CaTiS3 (Pm-3m)

This crystal was derived from CaTiO3 (Pm-3m) by replacing O by S.

r2SCAN: meta-GGA DFT (VASP), gave the structure
PBEsol: plane-wave DFT (VASP), relaxed for itself
RPA@r2SCAN: random-phase approximation (VASP), at the r2SCAN geometry
SevenNet-l3i5: machine-learned potential, relaxed for itself

Computing times, on virtual CPUs of a shared Intel Xeon server
Method | k-points | One run
r2SCAN (VASP) | 8×8×8 | not given
PBEsol (VASP) | 8×8×8 | not given
r2SCAN+rVV10 (VASP) | 8×8×8 | not given
TASK (VASP) | 8×8×8 | not given
HSE06 (VASP) | 8×8×8 | not given
RPA@r2SCAN (VASP) | n/a | not given
SevenNet-l3i5 | n/a | under 1 s on 1 CPU
PBEsol+DMFT (w2dynamics) | 12×12×12 | 6.7 min on 8 CPUs
One run is the wall time to compute the 5-atom cell from scratch, at fixed geometry with those k-points, plus any analysis of its bands, orbitals and charges, which differs between methods. HSE06 (VASP) takes its exact exchange from every second k-point along each axis. The RPA's time for a cell covers about twenty starts of its program, on the primitive cell and several k-meshes, which count as one run. DMFT's k-points and times are for primitive cells, which can have fewer atoms, and one run covers its bands and all the iterations of its loop.

A machine-learned potential finds that this structure, once disturbed, distorts and gains at least 211 meV per atom. The formation energy's elemental references include the S8 molecule. The RPA's numerical error is about 5 meV per atom in a crystal with a clear gap and 15 in one without, or at times three times that, so it doesn't resolve smaller differences. Optical values are for the mean permittivity over polarisations, from direct transitions, broadened by 0.1 eV or more, and lack excitons, local fields and phonons. They have a k-mesh of their own (22×22×22), which can leave them a few per cent off. Free electrons have Gaussian fillings of 0.2 eV here, and an assumed damping of 0.1 eV. In tests on known metals, the reflectance of orange or red light was typically 5 points off, but up to 30 in coloured ones such as copper and gold. In tests on known crystals, the index and extinction at 193 nm were typically 0.1 off, and at times 0.6.

The crystal is cubic, Pm-3m (No. 221), with a = 4.730 Å. Its sites are S 3c (0, 1/2, 1/2); Ca 1a (0, 0, 0); Ti 1b (1/2, 1/2, 1/2).

At 0 K, PBEsol finds it unstable, with imaginary vibration at the zone centre (down to 105i cm⁻¹).

Property | Method and value
Formation energy (eV/atom) | r2SCAN gives −1.593, PBEsol gives −1.422, RPA@r2SCAN gives −1.578, SevenNet-l3i5 gives −1.352
Volume per atom (Å³) | r2SCAN gives 21.16, PBEsol gives 20.49, SevenNet-l3i5 gives 21.53
Reflectance at 589 nm (%) | r2SCAN gives 52.8, PBEsol gives 58.8
Refractive index at 589 nm | r2SCAN gives 4.34, PBEsol gives 3.28
Extinction coefficient at 193 nm | r2SCAN gives 1.21, PBEsol gives 1.07
Bulk modulus (GPa) | PBEsol gives 83, SevenNet-l3i5 gives 84

It has no band gap in r2SCAN, and the states at the Fermi level are mainly S p and Ti d. Dynamical mean-field theory (PBEsol+DMFT in w2dynamics; U = 3.7 eV and J = 0.57 eV on Ti d; a static U of 3 eV on S p) describes the paramagnet at 600 K. Such results depend on U and J, and some true Mott insulators stay metals. The paramagnet is a Fermi liquid. It has a mass enhancement of 1.0 and no large unscreened d moment.